Relaxed structures: Ti2WRh

In Ti2WRh, every Ti atom was replaced by V or Zr. Each began in the structure of Ti2WRh, and the atoms and the lattice relaxed within its symmetry.

Ti2WRh (P4/mmm), relaxed in vdW-DF-cx (VASP):
{"group": "P4/mmm", "cell": {"a": 3.094, "c": 6.264}, "sites": [["Rh", "1d", 0.5, 0.5, 0.5], ["Ti", "2g", 0, 0, 0.2501], ["W", "1c", 0.5, 0.5, 0]]}

Ti2WRh (P4/mmm), relaxed in rSCAN (VASP):
{"group": "P4/mmm", "cell": {"a": 3.105, "c": 6.308}, "sites": [["Rh", "1d", 0.5, 0.5, 0.5], ["Ti", "2g", 0, 0, 0.2497], ["W", "1c", 0.5, 0.5, 0]]}

Ti2WRh (P4/mmm), relaxed in OFR2 (VASP):
{"group": "P4/mmm", "cell": {"a": 3.098, "c": 6.29}, "sites": [["Rh", "1d", 0.5, 0.5, 0.5], ["Ti", "2g", 0, 0, 0.2505], ["W", "1c", 0.5, 0.5, 0]]}

Ti2WRh (P4/mmm), relaxed in HSE06 (our DFT code):
{"group": "P4/mmm", "cell": {"a": 3.096, "c": 6.322}, "sites": [["Rh", "1d", 0.5, 0.5, 0.5], ["Ti", "2g", 0, 0, 0.2502], ["W", "1c", 0.5, 0.5, 0]]}

Ti2WRh (P4/mmm), relaxed in BLYP (SIESTA):
{"group": "P4/mmm", "cell": {"a": 3.172, "c": 6.409}, "sites": [["Rh", "1d", 0.5, 0.5, 0.5], ["Ti", "2g", 0, 0, 0.2485], ["W", "1c", 0.5, 0.5, 0]]}

V2WRh (P4/mmm), relaxed in vdW-DF-cx (VASP):
{"group": "P4/mmm", "cell": {"a": 3.031, "c": 6.031}, "sites": [["Rh", "1d", 0.5, 0.5, 0.5], ["V", "2g", 0, 0, 0.2431], ["W", "1c", 0.5, 0.5, 0]]}

V2WRh (P4/mmm), relaxed in rSCAN (VASP):
{"group": "P4/mmm", "cell": {"a": 3.039, "c": 6.056}, "sites": [["Rh", "1d", 0.5, 0.5, 0.5], ["V", "2g", 0, 0, 0.2435], ["W", "1c", 0.5, 0.5, 0]]}

V2WRh (P4/mmm), relaxed in OFR2 (VASP):
{"group": "P4/mmm", "cell": {"a": 3.033, "c": 6.036}, "sites": [["Rh", "1d", 0.5, 0.5, 0.5], ["V", "2g", 0, 0, 0.2442], ["W", "1c", 0.5, 0.5, 0]]}

V2WRh (P4/mmm), relaxed in BLYP (SIESTA):
{"group": "P4/mmm", "cell": {"a": 3.106, "c": 6.182}, "sites": [["Rh", "1d", 0.5, 0.5, 0.5], ["V", "2g", 0, 0, 0.2422], ["W", "1c", 0.5, 0.5, 0]]}

Zr2WRh (P4/mmm), relaxed in PBEsol (our DFT code):
{"group": "P4/mmm", "cell": {"a": 3.281, "c": 6.577}, "sites": [["Rh", "1d", 0.5, 0.5, 0.5], ["W", "1c", 0.5, 0.5, 0], ["Zr", "2g", 0, 0, 0.2516]]}

Zr2WRh (P4/mmm), relaxed in vdW-DF-cx (VASP):
{"group": "P4/mmm", "cell": {"a": 3.285, "c": 6.587}, "sites": [["Rh", "1d", 0.5, 0.5, 0.5], ["W", "1c", 0.5, 0.5, 0], ["Zr", "2g", 0, 0, 0.2514]]}

Zr2WRh (P4/mmm), relaxed in rSCAN (VASP):
{"group": "P4/mmm", "cell": {"a": 3.302, "c": 6.634}, "sites": [["Rh", "1d", 0.5, 0.5, 0.5], ["W", "1c", 0.5, 0.5, 0], ["Zr", "2g", 0, 0, 0.2506]]}

Zr2WRh (P4/mmm), relaxed in OFR2 (VASP):
{"group": "P4/mmm", "cell": {"a": 3.29, "c": 6.605}, "sites": [["Rh", "1d", 0.5, 0.5, 0.5], ["W", "1c", 0.5, 0.5, 0], ["Zr", "2g", 0, 0, 0.2514]]}

Zr2WRh (P4/mmm), relaxed in HSE06 (our DFT code):
{"group": "P4/mmm", "cell": {"a": 3.295, "c": 6.636}, "sites": [["Rh", "1d", 0.5, 0.5, 0.5], ["W", "1c", 0.5, 0.5, 0], ["Zr", "2g", 0, 0, 0.2508]]}

Zr2WRh (P4/mmm), relaxed in BLYP (SIESTA):
{"group": "P4/mmm", "cell": {"a": 3.368, "c": 6.749}, "sites": [["Rh", "1d", 0.5, 0.5, 0.5], ["W", "1c", 0.5, 0.5, 0], ["Zr", "2g", 0, 0, 0.2494]]}

V2WRh (P4/mmm), held on the lattice of Ti2WRh, relaxed in r2SCAN (our DFT code):
{"group": "P4/mmm", "cell": {"a": 3.109, "c": 6.318}, "sites": [["Rh", "1d", 0.5, 0.5, 0.5], ["V", "2g", 0, 0, 0.2412], ["W", "1c", 0.5, 0.5, 0]]}

V2WRh (P4/mmm), held on the lattice of Ti2WRh, relaxed in PBEsol (our DFT code):
{"group": "P4/mmm", "cell": {"a": 3.091, "c": 6.26}, "sites": [["Rh", "1d", 0.5, 0.5, 0.5], ["V", "2g", 0, 0, 0.24], ["W", "1c", 0.5, 0.5, 0]]}

V2WRh (P4/mmm), held on the lattice of Ti2WRh, relaxed in vdW-DF-cx (VASP):
{"group": "P4/mmm", "cell": {"a": 3.094, "c": 6.264}, "sites": [["Rh", "1d", 0.5, 0.5, 0.5], ["V", "2g", 0, 0, 0.2403], ["W", "1c", 0.5, 0.5, 0]]}

V2WRh (P4/mmm), held on the lattice of Ti2WRh, relaxed in rSCAN (VASP):
{"group": "P4/mmm", "cell": {"a": 3.105, "c": 6.308}, "sites": [["Rh", "1d", 0.5, 0.5, 0.5], ["V", "2g", 0, 0, 0.2402], ["W", "1c", 0.5, 0.5, 0]]}

V2WRh (P4/mmm), held on the lattice of Ti2WRh, relaxed in OFR2 (VASP):
{"group": "P4/mmm", "cell": {"a": 3.098, "c": 6.29}, "sites": [["Rh", "1d", 0.5, 0.5, 0.5], ["V", "2g", 0, 0, 0.2415], ["W", "1c", 0.5, 0.5, 0]]}

V2WRh (P4/mmm), held on the lattice of Ti2WRh, relaxed in HSE06 (our DFT code):
{"group": "P4/mmm", "cell": {"a": 3.096, "c": 6.321}, "sites": [["Rh", "1d", 0.5, 0.5, 0.5], ["V", "2g", 0, 0, 0.2448], ["W", "1c", 0.5, 0.5, 0]]}

V2WRh (P4/mmm), held on the lattice of Ti2WRh, relaxed in BLYP (SIESTA):
{"group": "P4/mmm", "cell": {"a": 3.172, "c": 6.41}, "sites": [["Rh", "1d", 0.5, 0.5, 0.5], ["V", "2g", 0, 0, 0.2391], ["W", "1c", 0.5, 0.5, 0]]}
